Tetragonal YCo4Sn2Ge4 from first principles

The starting structure is a calculated one from the Open Quantum Materials Database.

Our DFT code relaxed the cell in r2SCAN, with our DFT code's soft PAW datasets, plane waves to 500 eV, Gaussian smearing of 0.1 eV. That geometry also served for the hybrid HSE06 (our DFT code). A copy was also relaxed with PBEsol (our DFT code) and the machine-learned potential PET-OMat-S.

Computing times, on virtual CPUs of a shared AMD EPYC server
Method | k-points | One run
r2SCAN (our DFT code) | 7×7×7 | 1.8 min on 1 CPU
r2SCAN (VASP) | 7×7×7 | not given
PBEsol (our DFT code) | 7×7×7 | 76 s on 1 CPU
r2SCAN (our DFT code, second run) | 7×7×7 | 64 s on 1 CPU
HSE06 (our DFT code) | 7×7×7 | 65 s on 12 CPUs
HSE12s (our DFT code) | 7×7×7 | 85 s on 12 CPUs
PET-OMat-S | n/a | under 1 s on 1 CPU
One run is the wall time to compute the 11-atom cell from scratch, at fixed geometry with those k-points, plus any analysis of its bands, orbitals and charges, which differs between methods.

The properties listed below are for a state with no moment on Co. HSE06 tends to make a metal's bands too wide and its moments too large, so a GGA is often nearer to measurement. The density of states is a broadened average over interpolated bands, and can be 20% or more from the value at the Fermi level itself.

Property | r2SCAN | HSE06 | PBEsol | PET-OMat-S
Formation energy (eV/atom) | −0.242 | n/a | −0.418 | −0.331
Volume per atom (Å³) | 16.24 | n/a | 16.00 | 16.67
Bulk modulus (GPa) | n/a | n/a | 136 | 118
Density of states within 0.4 eV of E_F (states/eV per atom) | 0.46 | 0.29 | 0.52 | n/a
Shear modulus (GPa) | n/a | n/a | 68 | 59
Debye temperature from elasticity (K) | n/a | n/a | 384 | 358
Highest phonon at Γ (cm⁻¹) | n/a | n/a | 328 | 308

It has no band gap in r2SCAN. It has none in HSE06 or HSE12s either.

At 0 K, PBEsol finds no imaginary vibration at the zone centre.

The crystal is tetragonal (I-42m). Its primitive cell in extended XYZ format, in Å:
11
Lattice="-3.2704 3.2704 4.1757 3.2704 -3.2704 4.1757 3.2704 3.2704 -4.1757" pbc="T T T"
Co 1.083 1.083 3.39
Co 1.083 -1.083 4.961
Co 2.188 2.188 -0.786
Co -1.083 1.083 4.961
Ge 1.158 1.158 5.814
Ge 1.158 -1.158 2.537
Ge 2.113 2.113 1.639
Ge -1.158 1.158 2.537
Y 0 0 0
Sn 0 3.27 0
Sn 3.27 0 0